Relaxed structures: Cd6HgSeTe6

In Cd6HgSeTe6, one Te atom in 18 (site 4 of 6) was replaced by Br or Sb. All runs used one cell of 42 atoms, in which the atoms and the lattice relaxed.

Cd6HgSeTe6 (R3m), relaxed in r2SCAN:
{"group": "R3m", "cell": {"a": 4.599, "c": 78.716}, "sites": [["Cd", "3a", 0, 0, 0.1453], ["Cd", "3a", 0, 0, 0.2849], ["Cd", "3a", 0, 0, 0.5698], ["Cd", "3a", 0, 0, 0.7151], ["Cd", "3a", 0, 0, 0.8548], ["Cd", "3a", 0, 0, 0], ["Hg", "3a", 0, 0, 0.4301], ["Se", "3a", 0, 0, 0.821], ["Te", "3a", 0, 0, 0.1092], ["Te", "3a", 0, 0, 0.2489], ["Te", "3a", 0, 0, 0.394], ["Te", "3a", 0, 0, 0.5338], ["Te", "3a", 0, 0, 0.679], ["Te", "3a", 0, 0, 0.9639]]}

Cd6HgSeTe6 (R3m), relaxed in r2SCAN+D4:
{"group": "R3m", "cell": {"a": 4.579, "c": 78.385}, "sites": [["Cd", "3a", 0, 0, 0.1454], ["Cd", "3a", 0, 0, 0.2849], ["Cd", "3a", 0, 0, 0.5698], ["Cd", "3a", 0, 0, 0.7151], ["Cd", "3a", 0, 0, 0.8548], ["Cd", "3a", 0, 0, 0], ["Hg", "3a", 0, 0, 0.4301], ["Se", "3a", 0, 0, 0.8209], ["Te", "3a", 0, 0, 0.1093], ["Te", "3a", 0, 0, 0.2489], ["Te", "3a", 0, 0, 0.394], ["Te", "3a", 0, 0, 0.5338], ["Te", "3a", 0, 0, 0.679], ["Te", "3a", 0, 0, 0.964]]}

Br substituting for Te (site 4 of 6) in Cd6HgSeTe6 (R3m), 1 in 18, relaxed in r2SCAN:
42
Lattice="-6.9135 3.993 -0.0002 0 7.986 -0.0003 0 2.6632 -26.3044" pbc="T T T"
Te -2.305 3.992 -25.359
Te -4.613 7.991 -25.359
Te -6.909 11.984 -25.359
Cd -2.305 3.95 -22.524
Cd -4.647 8.012 -22.524
Cd -6.876 12.005 -22.524
Te -4.573 5.348 -21.541
Te -0.036 5.348 -21.541
Te -2.305 9.28 -21.538
Hg -4.782 5.224 -18.733
Hg -6.741 9.217 -18.733
Hg -2.305 9.516 -18.726
Te -6.911 6.657 -17.592
Br -2.305 6.655 -17.562
Te -4.611 10.65 -17.592
Cd -2.305 6.654 -14.767
Cd 0 2.661 -14.701
Cd -4.609 10.647 -14.701
Se -2.305 4.012 -14.111
Se -4.592 7.976 -14.112
Se -0.017 7.976 -14.112
Cd -2.305 4.007 -11.446
Cd -4.595 7.977 -11.447
Cd -0.014 7.977 -11.447
Te -4.619 5.318 -10.479
Te -6.904 9.311 -10.48
Te -2.305 9.327 -10.479
Cd -4.611 5.322 -7.645
Cd -6.911 9.315 -7.645
Cd -2.305 9.318 -7.645
Te -0.001 2.662 -6.672
Te -2.305 6.654 -6.678
Te -4.609 10.648 -6.672
Cd -0.002 2.664 -3.839
Cd -2.305 6.652 -3.845
Cd -4.607 10.65 -3.839
Te -2.305 3.995 -2.859
Te -4.608 7.986 -2.871
Te -0.001 7.986 -2.871
Cd -2.305 3.995 -0.023
Cd -4.608 7.987 -0.04
Cd -0.001 7.987 -0.04

Br substituting for Te (site 4 of 6) in Cd6HgSeTe6 (R3m), 1 in 18, relaxed in PBEsol:
42
Lattice="-6.8485 3.955 -0.0001 0 7.91 -0.0001 0 2.6372 -25.9776" pbc="T T T"
Te -2.283 3.952 -25.031
Te -4.571 7.914 -25.031
Te -6.843 11.869 -25.031
Cd -2.283 3.908 -22.233
Cd -4.607 7.937 -22.233
Cd -6.807 11.892 -22.233
Te -4.526 5.299 -21.267
Te -0.039 5.299 -21.267
Te -2.283 9.186 -21.265
Hg -4.719 5.185 -18.494
Hg -6.695 9.14 -18.495
Hg -2.283 9.404 -18.49
Te -6.848 6.593 -17.382
Br -2.283 6.596 -17.411
Te -4.567 10.548 -17.382
Cd -2.283 6.59 -14.597
Cd 0 2.635 -14.522
Cd -4.566 10.545 -14.523
Se -2.283 3.973 -13.96
Se -4.55 7.899 -13.961
Se -0.016 7.899 -13.961
Cd -2.283 3.97 -11.306
Cd -4.551 7.9 -11.306
Cd -0.015 7.9 -11.306
Te -4.576 5.266 -10.357
Te -6.838 9.221 -10.357
Te -2.283 9.239 -10.357
Cd -4.568 5.271 -7.544
Cd -6.846 9.226 -7.544
Cd -2.283 9.229 -7.544
Te -0.001 2.636 -6.588
Te -2.283 6.59 -6.596
Te -4.565 10.546 -6.588
Cd -0.003 2.638 -3.78
Cd -2.283 6.588 -3.787
Cd -4.563 10.548 -3.78
Te -2.283 3.957 -2.813
Te -4.565 7.91 -2.828
Te -0.001 7.91 -2.828
Cd -2.283 3.957 -0.009
Cd -4.565 7.911 -0.029
Cd -0.001 7.911 -0.029

Br substituting for Te (site 4 of 6) in Cd6HgSeTe6 (R3m), 1 in 18, relaxed in r2SCAN+D4:
42
Lattice="-6.8843 3.9754 0 0 7.9508 -0.0001 0 2.6505 -26.1806" pbc="T T T"
Te -2.295 3.972 -25.237
Te -4.594 7.955 -25.237
Te -6.88 11.93 -25.237
Cd -2.295 3.928 -22.414
Cd -4.631 7.976 -22.414
Cd -6.843 11.952 -22.414
Te -4.551 5.324 -21.435
Te -0.039 5.324 -21.435
Te -2.295 9.233 -21.434
Hg -4.749 5.207 -18.634
Hg -6.725 9.182 -18.634
Hg -2.295 9.459 -18.632
Te 0.001 2.65 -17.507
Br -2.295 6.626 -17.488
Te -4.59 10.6 -17.507
Cd -2.295 6.624 -14.699
Cd 0 2.649 -14.631
Cd -4.589 10.6 -14.631
Se -2.295 3.995 -14.053
Se -4.572 7.94 -14.053
Se -0.017 7.94 -14.053
Cd -2.295 3.991 -11.397
Cd -4.575 7.942 -11.398
Cd -0.015 7.942 -11.398
Te -4.6 5.294 -10.434
Te -6.874 9.27 -10.434
Te -2.295 9.287 -10.434
Cd -4.592 5.3 -7.611
Cd -6.882 9.275 -7.611
Cd -2.295 9.277 -7.611
Te -0.001 2.651 -6.642
Te -2.295 6.625 -6.649
Te -4.589 10.602 -6.642
Cd -0.003 2.652 -3.82
Cd -2.295 6.623 -3.827
Cd -4.586 10.603 -3.82
Te -4.589 7.951 -2.857
Te -0.001 7.951 -2.857
Te -2.295 3.977 -2.844
Cd -2.295 3.977 -0.019
Cd -4.589 7.951 -0.038
Cd -0.001 7.951 -0.038

Sb substituting for Te (site 4 of 6) in Cd6HgSeTe6 (R3m), 1 in 18, spin-polarized, relaxed in r2SCAN:
42
Lattice="-6.8829 3.9734 0.0013 0 7.9469 0.0026 0 2.6405 -26.31" pbc="T T T"
Te -2.294 3.963 -25.336
Te -4.586 7.935 -25.336
Te -0.002 7.935 -25.336
Cd -2.294 3.987 -22.497
Cd -4.567 7.922 -22.497
Cd -0.021 7.922 -22.497
Te -4.606 5.276 -21.516
Te -6.866 9.25 -21.515
Te -2.294 9.277 -21.515
Hg -4.468 5.363 -18.661
Hg -0.121 5.363 -18.661
Hg -2.294 9.137 -18.659
Te 0 2.644 -17.739
Te -4.589 10.591 -17.736
Sb -2.294 6.62 -17.586
Cd 0 2.647 -14.874
Cd -4.588 10.594 -14.872
Cd -2.294 6.622 -14.79
Se -2.294 3.949 -14.116
Se -4.609 7.957 -14.113
Se -6.862 11.93 -14.112
Cd -2.294 3.955 -11.461
Cd -4.604 7.954 -11.458
Cd -6.868 11.928 -11.457
Te -4.578 5.302 -10.475
Te -0.011 5.302 -10.475
Te -2.294 9.258 -10.475
Cd -4.586 5.298 -7.645
Cd -0.002 5.298 -7.645
Cd -2.294 9.268 -7.644
Te 0 2.647 -6.662
Te -2.294 6.621 -6.654
Te -4.589 10.594 -6.66
Cd -6.881 6.62 -3.828
Cd -2.294 6.622 -3.822
Cd -4.59 10.593 -3.827
Te -2.294 3.97 -2.847
Te -4.59 7.945 -2.839
Te -6.882 11.919 -2.838
Cd -2.294 3.97 -0.014
Cd -4.589 7.945 -0.004
Cd 0 7.945 -0.004

Sb substituting for Te (site 4 of 6) in Cd6HgSeTe6 (R3m), 1 in 18, spin-polarized, relaxed in PBEsol:
42
Lattice="-6.8178 3.9363 0.0023 0 7.8725 0.0046 0 2.609 -26.0107" pbc="T T T"
Te -2.273 3.921 -25.047
Te -4.543 7.855 -25.046
Te -0.003 7.855 -25.046
Cd -2.273 3.945 -22.237
Cd -4.525 7.844 -22.236
Cd -0.021 7.844 -22.236
Te -4.562 5.222 -21.269
Te -6.801 9.158 -21.267
Te -2.273 9.186 -21.267
Hg -4.442 5.298 -18.442
Hg -0.103 5.298 -18.442
Hg -2.273 9.068 -18.439
Te -6.817 6.55 -17.537
Te -4.546 10.487 -17.535
Sb -2.273 6.554 -17.403
Cd 0 2.617 -14.706
Cd -4.545 10.49 -14.702
Cd -2.273 6.556 -14.635
Se -2.273 3.91 -13.961
Se -4.564 7.877 -13.957
Se -6.799 11.813 -13.954
Cd -2.273 3.915 -11.331
Cd -4.559 7.875 -11.326
Cd -6.804 11.811 -11.324
Te -4.535 5.248 -10.354
Te -0.011 5.248 -10.354
Te -2.273 9.168 -10.353
Cd -4.543 5.245 -7.555
Cd -0.002 5.245 -7.555
Cd -2.273 9.179 -7.553
Te 0 2.62 -6.585
Te -2.273 6.557 -6.576
Te -4.546 10.492 -6.581
Cd -6.816 6.557 -3.78
Cd -2.273 6.56 -3.774
Cd -4.547 10.494 -3.778
Te -2.273 3.932 -2.814
Te -4.546 7.87 -2.804
Te -6.817 11.807 -2.802
Cd -2.273 3.934 -0.011
Cd -4.545 7.872 0.002
Cd 0 7.872 0.002

Sb substituting for Te (site 4 of 6) in Cd6HgSeTe6 (R3m), 1 in 18, spin-polarized, relaxed in r2SCAN+D4:
42
Lattice="-6.8535 3.9574 0.0008 0 7.9148 0.0017 0 2.6327 -26.1901" pbc="T T T"
Te -2.285 3.952 -25.219
Te -4.567 7.907 -25.219
Te -0.002 7.907 -25.219
Cd -2.285 3.977 -22.393
Cd -4.546 7.895 -22.392
Cd -0.023 7.895 -22.392
Te -4.586 5.26 -21.417
Te -6.836 9.217 -21.416
Te -2.285 9.247 -21.415
Hg -4.45 5.341 -18.573
Hg -0.119 5.341 -18.573
Hg -2.285 9.098 -18.571
Te -6.853 6.592 -17.66
Te -4.57 10.55 -17.659
Sb -2.285 6.594 -17.502
Cd 0 2.637 -14.81
Cd -4.569 10.551 -14.808
Cd -2.285 6.595 -14.717
Se -2.285 3.933 -14.056
Se -4.59 7.925 -14.054
Se -6.833 11.883 -14.053
Cd -2.285 3.938 -11.411
Cd -4.585 7.923 -11.409
Cd -6.838 11.88 -11.408
Te -4.558 5.282 -10.43
Te -0.011 5.282 -10.43
Te -2.285 9.22 -10.429
Cd -4.567 5.276 -7.612
Cd -0.002 5.276 -7.612
Cd -2.285 9.231 -7.611
Te 0 2.637 -6.633
Te -2.285 6.595 -6.624
Te -4.569 10.552 -6.631
Cd -6.852 6.593 -3.812
Cd -2.285 6.596 -3.804
Cd -4.571 10.551 -3.811
Te -2.285 3.955 -2.834
Te -4.57 7.914 -2.826
Te -6.852 11.871 -2.825
Cd -2.285 3.955 -0.014
Cd -4.57 7.914 -0.003
Cd 0.001 7.914 -0.003
